Cubic BaZrF6 from first principles

This crystal was built from SrZrF6 (Fm-3m) by replacing Sr by Ba.

Method
We optimised the atoms and lattice with plane-wave HSE06 in VASP, keeping the symmetry. We then ran G0W0@r2SCAN (VASP) on the result. For comparison we relaxed it with r2SCAN (VASP).

Computing times, on virtual CPUs of a shared Intel Xeon server
Method | k-points | One run
HSE06 (VASP) | 4×4×4 | 8.5 min on 16 CPUs
r2SCAN (VASP) | 5×5×5 | 6.1 min on 1 CPU
TASK (VASP) | 5×5×5 | 3.9 min on 1 CPU
DD-RSH-CAM (VASP) | 3×3×3 | 5.8 min on 4 CPUs
G0W0@r2SCAN (VASP) | 3×3×3 | 9.3 min on 16 CPUs
evGW0@r2SCAN (VASP) | 2×2×2 | 10 min on 12 CPUs
G0W0+BSE (VASP) | 4×4×4 | 7.3 min on 16 CPUs
One run is the wall time to compute the 8-atom cell from scratch, at fixed geometry with those k-points, plus any analysis of its bands, orbitals and charges, which differs between methods. One run of DD-RSH-CAM (VASP) leaves out the run for its permittivity. Semilocal runs correct the energies, forces and stresses of HSE06 (VASP) for a coarse k-mesh, and a single run's time leaves them out. The time of a method with +BSE in its name includes its semilocal bands and screening, but not the run whose gap it borrows.

The G0W0@r2SCAN gap is rough, as its basis and k-mesh aren't fully converged.

Structure
data_BaZrF6
_symmetry_space_group_name_H-M 'Fm-3m'
_symmetry_Int_Tables_number 225
_cell_length_a 9.217
_cell_length_b 9.217
_cell_length_c 9.217
_cell_angle_alpha 90
_cell_angle_beta 90
_cell_angle_gamma 90
loop_
_atom_site_label
_atom_site_fract_x
_atom_site_fract_y
_atom_site_fract_z
F1 0 0 0.2815
Ba1 0 0 0
Zr1 0 0 0.5

Stability
At 0 K, PBEsol in the program Quantum ESPRESSO finds no imaginary vibration at the zone centre, though the machine-learned potential PET-MAD-S 1.6 finds a vibration that is very soft or unstable.

Properties
Band gap (eV): HSE06 gives 9.18, G0W0@r2SCAN gives 10.68, r2SCAN gives 7.75
Formation energy (eV/atom): HSE06 gives −4.042, r2SCAN gives −4.115
Volume per atom (Å³): HSE06 gives 24.47, r2SCAN gives 24.49
Highest TO phonon at Γ (cm⁻¹): r2SCAN gives 609

In HSE06 the gap is direct; the valence edge is mainly F p. The self-consistent evGW0@r2SCAN in the program VASP gives a band gap of 11.23 eV. The hybrid DD-RSH-CAM in the program VASP disagrees on the band gap, giving 13.86 eV. TASK in the program GPAW has no result, as it didn't converge within the allowed steps. TASK in the program GPAW has no result, as it didn't converge within the allowed steps. Excitons were added by the Bethe-Salpeter equation (G0W0+BSE, in VASP), on PBEsol bands moved rigidly to the gap of G0W0@r2SCAN. In tests, such excitons' binding energies lay up to 35% above those of published calculations. The ions are held still. In a polar crystal their screening weakens the real binding, at times severalfold if it is well under 1 eV. The equation's k-mesh and limited bands can put its refractive index 5% off, or 10% near the absorption edge. Too narrow a borrowed gap puts the excitons too low by as much, and an index too high. In G0W0+BSE, the lowest direct exciton's binding energy is 3.88 eV, the lowest bright exciton's energy is 7.39 eV and the mean refractive index at 589 nm is 1.40. The binding energy counts from the smallest direct gap, and that exciton is dark or weak.

Experiment
A sample of this composition has been made, with a cell that fits Cmme (quoted by Mehlhorn et al., 1976).